Relaxed structures: MgVO3

In MgVO3, one O atom in 18 (2-fold site) was replaced by P, Cl or Se. All runs used one cell of 30 atoms, in which the atoms and the lattice relaxed.

P substituting for O (2-fold site) in MgVO3 (Cmcm), 1 in 18, spin-polarized, relaxed in HSE06:
30
Lattice="-5.2555 0 5.2049 2.6298 -5.1854 5.207 2.6298 5.1854 5.207" pbc="T T T"
O -1.374 0.017 1.387
Mg -0.062 0.848 2.696
O -1.371 -0.041 3.973
O 1.36 0.188 4.01
V -2.629 0.768 5.208
O 0.001 -2.852 5.273
Mg 0.001 -0.829 5.273
V 2.631 0.768 5.338
Mg 2.658 4.366 5.374
O 2.64 2.396 5.483
O -1.358 0.188 6.536
O 1.374 -0.041 6.573
O -3.9 0.217 6.565
Mg 0.064 0.848 7.849
O 0.137 2.777 7.838
P -2.626 -2.361 7.875
O 2.495 -2.408 7.915
V 2.581 -0.782 7.886
V -2.626 -0.346 7.875
V 0.052 4.403 7.867
O 3.856 -0.151 9.217
O 1.377 0.017 9.158
O -1.353 0.217 9.185
O -1.219 5.022 9.199
O -0.007 -2.79 10.269
Mg -0.025 -0.819 10.379
V 2.631 0.688 10.48
O 1.407 -0.151 11.743
O -1.404 -0.164 11.759
Mg 0.003 0.38 13.082

P substituting for O (2-fold site) in MgVO3 (Cmcm), 1 in 18, spin-polarized, relaxed in PBEsol:
30
Lattice="-5.2449 0 5.1893 2.6224 -5.2138 5.1892 2.6224 5.2138 5.1892" pbc="T T T"
O -1.381 0.007 1.388
Mg -0.082 0.861 2.694
O -1.384 -0.054 3.969
O 1.335 0.208 4.002
V -2.626 0.758 5.214
O 0 -2.867 5.256
Mg 0 -0.859 5.256
V 2.626 0.758 5.297
Mg 2.649 4.37 5.364
O 2.626 2.397 5.473
O 1.384 -0.054 6.542
O -3.914 0.241 6.542
O -1.335 0.208 6.509
Mg 0.082 0.861 7.818
O 0.134 2.787 7.808
V 0.038 4.426 7.845
P -2.622 -2.357 7.85
O 2.489 -2.426 7.893
V 2.585 -0.787 7.855
V -2.622 -0.319 7.85
O 1.381 0.007 9.124
O 3.847 -0.153 9.187
O -1.331 0.241 9.159
O -1.217 5.044 9.181
O -0.004 -2.816 10.228
Mg -0.027 -0.843 10.337
V 2.622 0.686 10.445
O -1.406 -0.17 11.709
O 1.397 -0.153 11.703
Mg 0 0.426 13.04

P substituting for O (2-fold site) in MgVO3 (Cmcm), 1 in 18, spin-polarized, relaxed in r2SCAN:
30
Lattice="-5.2498 0 5.2042 2.6294 -5.2009 5.2087 2.6294 5.2009 5.2087" pbc="T T T"
O -1.371 0.016 1.39
Mg -0.068 0.848 2.7
O -1.368 -0.048 3.978
O 1.352 0.197 4.009
V -2.624 0.774 5.212
O 0.003 -2.849 5.274
Mg 0.003 -0.84 5.274
V 2.63 0.774 5.335
Mg 2.658 4.38 5.378
O 2.63 2.413 5.493
O -1.346 0.197 6.539
O 1.374 -0.048 6.57
O -3.902 0.227 6.569
Mg 0.075 0.848 7.848
O 0.146 2.771 7.837
P -2.622 -2.373 7.876
O 2.489 -2.43 7.919
V 2.583 -0.791 7.886
V -2.622 -0.344 7.876
V 0.052 4.41 7.87
O 3.86 -0.157 9.22
O 1.377 0.016 9.158
O -1.341 0.227 9.183
O -1.218 5.034 9.205
O 0.006 -2.787 10.263
Mg -0.022 -0.821 10.378
V 2.632 0.692 10.483
O 1.405 -0.157 11.745
O -1.397 -0.167 11.755
Mg 0.007 0.391 13.085

Cl substituting for O (2-fold site) in MgVO3 (Cmcm), 1 in 18, spin-polarized, relaxed in HSE06:
30
Lattice="-5.2937 0.0267 5.251 2.6428 -5.0952 5.2209 2.6433 5.1487 5.2739" pbc="T T T"
O -1.411 -0.007 1.423
Mg -0.092 0.812 2.737
O -1.431 -0.007 4.022
O 1.318 0.101 4.108
O 0.048 -2.762 5.303
V -2.68 0.799 5.272
Mg -0.057 -0.756 5.37
V 2.616 0.741 5.42
Mg 2.647 4.355 5.437
O 2.584 2.372 5.503
O -3.98 0.246 6.611
O -1.368 0.265 6.588
O 1.373 -0.03 6.688
Cl -2.553 -2.385 7.288
V 2.603 -0.722 8.004
V -2.677 -0.195 7.986
Mg 0.046 0.847 7.955
O 0.066 2.776 7.992
V 0.003 4.403 7.99
O 2.558 -2.351 8.051
O 3.88 -0.028 9.31
O 1.39 0.067 9.279
O -1.368 0.197 9.329
O -1.27 5.061 9.306
O -0.074 -2.669 10.343
Mg -0.016 -0.716 10.543
V 2.641 0.747 10.595
O -1.432 -0.075 11.914
O 1.389 -0.048 11.877
Mg -0.022 0.544 13.221

Cl substituting for O (2-fold site) in MgVO3 (Cmcm), 1 in 18, spin-polarized, relaxed in PBEsol:
30
Lattice="-5.2835 0.0387 5.2361 2.6359 -5.082 5.1925 2.6477 5.1771 5.2801" pbc="T T T"
Mg -0.092 0.815 2.737
O -3.903 -0.042 4.032
O -1.443 0.003 4.03
O 1.313 0.095 4.095
O 0.063 -2.744 5.284
V -2.674 0.798 5.308
Mg -0.049 -0.763 5.361
V 2.612 0.739 5.373
Mg 2.647 4.36 5.435
O 2.557 2.382 5.458
O -3.999 0.258 6.584
O -1.327 0.281 6.57
O 1.39 -0.019 6.669
O 1.232 5.152 6.707
Cl -2.628 -2.312 7.126
Mg 0.064 0.874 7.943
O 2.576 -2.334 8.039
V 2.622 -0.691 7.986
V -2.656 -0.154 7.955
O 0.048 2.803 8.019
V -0.001 4.446 8.008
O 3.887 0.022 9.287
O 1.408 0.09 9.263
O -1.347 0.203 9.312
O -0.063 -2.644 10.344
Mg 0 -0.691 10.538
V 2.65 0.78 10.577
O -1.421 -0.022 11.883
O 1.393 0.013 11.863
Mg -0.014 0.667 13.188

Cl substituting for O (2-fold site) in MgVO3 (Cmcm), 1 in 18, spin-polarized, relaxed in r2SCAN:
30
Lattice="-5.2903 0.035 5.2512 2.6429 -5.0863 5.2147 2.6496 5.1661 5.2902" pbc="T T T"
Mg -0.09 0.807 2.74
O -3.914 -0.071 4.036
O -1.431 -0.004 4.031
O 1.315 0.107 4.109
O 0.059 -2.737 5.297
V -2.678 0.812 5.284
Mg -0.054 -0.747 5.375
V 2.617 0.751 5.415
O 2.572 2.394 5.506
Mg 2.653 4.371 5.452
O -3.986 0.257 6.612
O -1.349 0.283 6.593
O 1.379 -0.027 6.691
O 1.241 5.156 6.717
Cl -2.588 -2.362 7.235
V 2.615 -0.71 8.013
V -2.663 -0.172 7.99
Mg 0.058 0.857 7.961
O 0.071 2.78 8.018
V 0.008 4.421 8.014
O 2.568 -2.352 8.069
O 3.893 -0.002 9.318
O 1.399 0.087 9.287
O -1.35 0.213 9.337
O -0.072 -2.634 10.337
Mg -0.004 -0.69 10.557
V 2.652 0.775 10.606
O -1.421 -0.049 11.92
O 1.393 -0.018 11.89
Mg -0.013 0.593 13.228

Se substituting for O (2-fold site) in MgVO3 (Cmcm), 1 in 18, spin-polarized, relaxed in HSE06:
30
Lattice="-5.2496 -0.0022 5.2002 2.6258 -5.2028 5.2035 2.6289 5.2029 5.2022" pbc="T T T"
O -1.362 -0.006 1.422
Mg -0.061 0.856 2.73
O -1.379 -0.017 4.012
O 1.368 0.09 3.999
V -2.654 0.843 5.196
O 0.082 -2.877 5.26
Mg -0.04 -0.843 5.307
V 2.594 0.73 5.342
O 2.553 2.365 5.432
Mg 2.667 4.355 5.408
O 1.336 -0.068 6.592
O -3.898 0.322 6.578
O -1.39 0.37 6.558
Se -2.513 -2.482 7.279
V -2.621 -0.366 7.82
V 2.558 -0.789 7.911
Mg 0.052 0.871 7.879
O 0.177 2.794 7.917
V 0.059 4.416 7.902
O 2.472 -2.414 7.968
O 3.85 -0.163 9.238
O 1.374 0.043 9.18
O -1.385 0.175 9.181
O -1.229 5.039 9.222
O -0.072 -2.741 10.188
Mg -0.025 -0.792 10.395
V 2.647 0.683 10.499
O -1.426 -0.179 11.774
O 1.413 -0.181 11.762
Mg -0.008 0.343 13.113

Se substituting for O (2-fold site) in MgVO3 (Cmcm), 1 in 18, spin-polarized, relaxed in PBEsol:
30
Lattice="-5.2196 0.0153 5.186 2.606 -5.1993 5.167 2.6102 5.2361 5.2018" pbc="T T T"
O -1.33 -0.051 1.442
Mg -0.063 0.87 2.754
O -3.838 -0.116 4.028
O -1.38 -0.004 4.033
O 1.349 -0.005 3.982
V -2.642 0.896 5.191
O 0.166 -2.871 5.256
Mg -0.075 -0.876 5.328
V 2.551 0.693 5.301
O 2.463 2.346 5.346
Mg 2.681 4.335 5.42
O 1.313 -0.07 6.587
O -3.873 0.442 6.57
O -1.398 0.483 6.557
Se -2.564 -2.428 6.865
V -2.618 -0.373 7.755
V 2.553 -0.758 7.909
Mg 0.048 0.9 7.882
V 0.048 4.455 7.928
O 2.467 -2.396 7.99
O 0.155 2.819 7.965
O -1.396 0.125 9.149
O 3.846 -0.111 9.216
O 1.381 0.089 9.176
O -0.084 -2.681 10.066
Mg -0.016 -0.757 10.395
V 2.66 0.71 10.49
O -1.428 -0.124 11.749
O 1.41 -0.125 11.753
Mg -0.008 0.526 13.081

Se substituting for O (2-fold site) in MgVO3 (Cmcm), 1 in 18, spin-polarized, relaxed in r2SCAN:
30
Lattice="-5.24 0.0069 5.2034 2.6254 -5.2047 5.202 2.625 5.2177 5.2154" pbc="T T T"
O -1.35 -0.012 1.431
Mg -0.06 0.856 2.743
O -1.375 -0.015 4.024
O 1.362 0.068 4.005
V -2.649 0.869 5.198
O 0.117 -2.859 5.261
Mg -0.045 -0.844 5.322
V 2.584 0.726 5.345
O 2.524 2.377 5.423
Mg 2.67 4.362 5.426
O 1.33 -0.07 6.607
O -3.893 0.363 6.584
O -1.385 0.41 6.565
Se -2.526 -2.477 7.178
V -2.616 -0.366 7.815
V 2.559 -0.785 7.931
Mg 0.055 0.877 7.893
O 0.183 2.793 7.943
V 0.059 4.428 7.926
O 2.467 -2.422 8
O 1.378 0.065 9.197
O -1.38 0.17 9.19
O -1.229 5.065 9.244
O 3.858 -0.149 9.254
O -0.072 -2.707 10.156
Mg -0.017 -0.772 10.415
V 2.658 0.701 10.518
O -1.418 -0.164 11.79
O 1.415 -0.167 11.781
Mg 0 0.386 13.129
